Crystal record: Cd2SnO4 (Fddd)

This crystal was built from Sr2SiO4 (Fddd) by replacing Si by Sn, then replacing Sr by Cd.

VASP relaxed the cell in r2SCAN, with PBE PAW potentials (O, Cd, Sn_d), a 520 eV cutoff, Gaussian smearing of 0.02 eV. That geometry also served for the hybrid HSE06 (VASP). A copy was also relaxed with PBEsol (GPAW) and the machine-learned potential MACE-MPA-0.

Computing times, on virtual CPUs of a shared Intel Xeon server
Method | k-points | One run
r2SCAN (VASP) | 5×5×5 | not given
PBEsol (GPAW) | 5×5×5 | 3.2 min on 8 CPUs
r2SCAN+D3(BJ) (VASP) | 5×5×5 | not given
HSE06 (VASP) | 3×3×3 | not given
MACE-MPA-0 | n/a | under 1 s on 1 CPU
One run is the wall time to compute the 14-atom cell from scratch, at fixed geometry with those k-points, plus any analysis of its bands, orbitals and charges, which differs between methods. Semilocal runs correct the energies, forces and stresses of HSE06 (VASP) for a coarse k-mesh, and a single run's time leaves them out.

Optical values are for the mean permittivity over polarisations, from direct transitions, broadened by 0.1 eV or more, and lack excitons, local fields and phonons. They have a k-mesh of their own (8×8×8), which can leave them a few per cent off. For HSE06 they come from the transitions of r2SCAN, all moved by the difference between the direct gaps, which can jump by a few tenths of an eV where that gap changes its k-point or its bands. The onset of absorption is not the band gap. In tests on known crystals, it was typically 23% too low in PBEsol and 8% too low in r2SCAN, but 9% too high with the hybrid HSE06. In tests on transparent crystals, the index at 589 nm was typically 11% too high in PBEsol and 6% too high in r2SCAN, and 3 or 4% off with the hybrid HSE06. In tests on known crystals, the index and extinction at 193 nm were typically 0.1 off, and at times 0.6. A method whose gap is too narrow can find absorption in a crystal that is really transparent at that wavelength. The HSE06 k-mesh is coarse, which can put its gap about 0.05 eV off.

Property | r2SCAN | HSE06 | PBEsol | MACE-MPA-0
Band gap (eV) | 0.92 | 1.88 | 0.40 | n/a
Formation energy (eV/atom) | −1.378 | n/a | −1.222 | −1.329
Volume per atom (Å³) | 14.61 | n/a | 14.28 | 15.08
Onset of strong absorption (10 per μm), in eV | 2.60 | 3.07 | 2.18 | n/a
Reflectance at 589 nm (%) | 15.4 | 14.6 | 17.5 | n/a
Refractive index at 589 nm | 2.23 | 2.24 | 2.34 | n/a
Extinction coefficient at 193 nm | 0.70 | 0.54 | 1.03 | n/a
Harmonic-mean electron mass (m_e) | 0.177 | 0.211 | n/a | n/a

In r2SCAN the gap is indirect; the valence edge is mainly O p; the conduction edge is mainly Cd s and O s.

A sample of this composition has been made, with a cell that fits Fd-3m (Powder Diffraction 5, 36, 1990).

At 0 K, SG4 in the program VASP finds no imaginary vibration at the zone centre, though MACE-MPA-0 finds almost no stiffness against one strain.

The crystal is orthorhombic, Fddd (No. 70, origin choice 1), with a = 6.359 Å, b = 10.666 Å, c = 12.058 Å. Its sites are O 32h (0.343, 0.1273, 0.0835); Sn 8b (0, 0, 1/2); Cd 16f (0, 0.1863, 0). Cd has 6 O at 2.20 to 2.48 Å; Sn has 4 O at 1.96 Å.